Relaxed structures: Co2HfSi2

Films of Co2HfSi2 with (100) faces were cut to different thicknesses. Each has the bulk's composition, and bare surfaces. Indices refer to the conventional cell of the ordered crystal (I4/mmm). The in-plane lattice was held at the bulk's, and all atoms relaxed.

The (100) surface of Co2HfSi2 (I4/mmm), 3.7 Å film, relaxed in PBE (VASP):
10
Lattice="9.6066 0 0 0 3.7273 0 0 0 14.8636" pbc="T T F"
Si 1.352 1.864 6.175
Si 8.255 1.864 6.175
Co 2.494 0 6.574
Co 7.112 0 6.574
Hf 4.803 1.864 7.242
Hf 0 0 7.621
Co 2.309 1.864 8.29
Co 7.298 1.864 8.29
Si 3.452 0 8.688
Si 6.155 0 8.688

The (100) surface of Co2HfSi2 (I4/mmm), 5.6 Å film, relaxed in PBE (VASP):
15
Lattice="9.6066 0 0 0 3.7273 0 0 0 16.7273" pbc="T T F"
Si 1.213 1.864 6.347
Si 8.394 1.864 6.347
Co 2.415 0 6.529
Co 7.191 0 6.529
Hf 4.803 1.864 6.753
Hf 0 0 8.364
Si 3.593 0 8.364
Si 6.013 0 8.364
Co 2.296 1.864 8.364
Co 7.311 1.864 8.364
Hf 4.803 1.864 9.975
Co 2.415 0 10.199
Co 7.191 0 10.199
Si 1.213 1.864 10.38
Si 8.394 1.864 10.38

The (100) surface of Co2HfSi2 (I4/mmm), 7.5 Å film, relaxed in PBE (VASP):
20
Lattice="9.6066 0 0 0 3.7273 0 0 0 18.5909" pbc="T T F"
Si 1.236 1.864 6.339
Si 8.371 1.864 6.339
Co 2.451 0 6.54
Co 7.156 0 6.54
Hf 4.803 1.864 6.781
Hf 0 0 8.227
Co 2.388 1.864 8.338
Co 7.219 1.864 8.338
Si 3.631 0 8.419
Si 5.975 0 8.419
Si 1.172 1.864 10.172
Si 8.435 1.864 10.172
Co 2.415 0 10.253
Co 7.191 0 10.253
Hf 4.803 1.864 10.364
Hf 0 0 11.81
Co 2.353 1.864 12.051
Co 7.254 1.864 12.051
Si 3.567 0 12.252
Si 6.039 0 12.252
